Relaxed structures: HfZrSi2O8

In HfZrSi2O8 at 7.5 GPa, every O atom was replaced by S or Se. Each began in the structure of HfZrSi2O8, and the atoms and the lattice relaxed at 7.5 GPa within its symmetry.

HfZrSi2S8 (Pmm2), at 7.5 GPa, relaxed in PBEsol (VASP):
{"group": "Pmm2", "cell": {"a": 3.326, "b": 4.717, "c": 13.474}, "sites": [["Hf", "1a", 0, 0, 0.5384], ["S", "1b", 0, 0.5, 0.0641], ["S", "1b", 0, 0.5, 0.34], ["S", "1b", 0, 0.5, 0.5976], ["S", "1b", 0, 0.5, 0.8281], ["S", "1c", 0.5, 0, 0.1503], ["S", "1c", 0.5, 0, 0.4137], ["S", "1c", 0.5, 0, 0.6848], ["S", "1c", 0.5, 0, 0.9205], ["Si", "1a", 0, 0, 0.025], ["Si", "1d", 0.5, 0.5, 0.7238], ["Zr", "1d", 0.5, 0.5, 0.2135]]}

HfZrSi2Se8 (Pmm2), at 7.5 GPa, relaxed in PBEsol (VASP):
{"group": "Pmm2", "cell": {"a": 3.445, "b": 5.005, "c": 13.958}, "sites": [["Hf", "1a", 0, 0, 0.5371], ["Se", "1b", 0, 0.5, 0.0639], ["Se", "1b", 0, 0.5, 0.347], ["Se", "1b", 0, 0.5, 0.5911], ["Se", "1b", 0, 0.5, 0.8345], ["Se", "1c", 0.5, 0, 0.157], ["Se", "1c", 0.5, 0, 0.4066], ["Se", "1c", 0.5, 0, 0.6851], ["Se", "1c", 0.5, 0, 0.9142], ["Si", "1a", 0, 0, 0.0273], ["Si", "1d", 0.5, 0.5, 0.7215], ["Zr", "1d", 0.5, 0.5, 0.2147]]}
